MgScNO (Pbcm)

This crystal was derived from MgLaNO (Pca21) by replacing La by Sc.

Method
VASP relaxed the cell in r2SCAN, with PBE PAW potentials (N, O, Mg, Sc_sv), a 520 eV cutoff, Gaussian smearing of 0.02 eV. That geometry also served for the hybrid HSE06 (VASP). A copy was also relaxed with PBEsol (VASP).

Computing times, on virtual CPUs of a shared Intel Xeon server
Method | k-points | One run
r2SCAN (VASP) | 4×3×4 | 3.1 min on 2 CPUs
PBEsol (VASP) | 4×3×4 | 3.2 min on 1 CPU
OFR2 (VASP) | 4×3×4 | 2.4 min on 2 CPUs
mBJ (VASP) | 4×3×4 | 34 min on 1 CPU
HSE06 (VASP) | 2×2×3 | 6.6 min on 8 CPUs
DSH (VASP) | 2×2×3 | 7.6 min on 8 CPUs
One run is the wall time to compute the 16-atom cell from scratch, at fixed geometry with those k-points, plus any analysis of its bands, orbitals and charges, which differs between methods. One run of DSH (VASP) leaves out the run for its permittivity.

The cell's proportions changed by 31% as it relaxed.

Structure
data_MgScNO
_symmetry_space_group_name_H-M 'Pbcm'
_symmetry_Int_Tables_number 57
_cell_length_a 7.314
_cell_length_b 6.132
_cell_length_c 4.4
_cell_angle_alpha 90
_cell_angle_beta 90
_cell_angle_gamma 90
loop_
_atom_site_label
_atom_site_fract_x
_atom_site_fract_y
_atom_site_fract_z
N1 0.1306 0.578 0.25
O1 0.3864 0.0882 0.25
Mg1 0.3816 0.4152 0.25
Sc1 0.1317 0.9244 0.25

Mg has 1 N at 2.09 and 4 O at 2.00 to 2.20 Å; Sc has 4 N at 2.12 to 2.20 and 1 O at 2.12 Å.

Properties
Property | Method and value
Band gap (eV) | r2SCAN gives 1.91, HSE06 gives 2.74, PBEsol gives 1.41
Formation energy (eV/atom) | r2SCAN gives −2.492, PBEsol gives −2.319
Volume per atom (Å³) | r2SCAN gives 12.33, PBEsol gives 12.23
Bulk modulus (GPa) | r2SCAN gives 151, PBEsol gives 147
Harmonic-mean electron mass (m_e) | r2SCAN gives 0.674, PBEsol gives 0.614
Shear modulus (GPa) | r2SCAN gives 71, PBEsol gives 66

In r2SCAN the gap is nearly direct; the valence edge is mainly N p; the conduction edge is mainly Sc d. The hybrid DSH in the program VASP disagrees on the band gap, giving 3.64 eV.

Stability
At 0 K, PBEsol finds no imaginary vibration at the zone centre.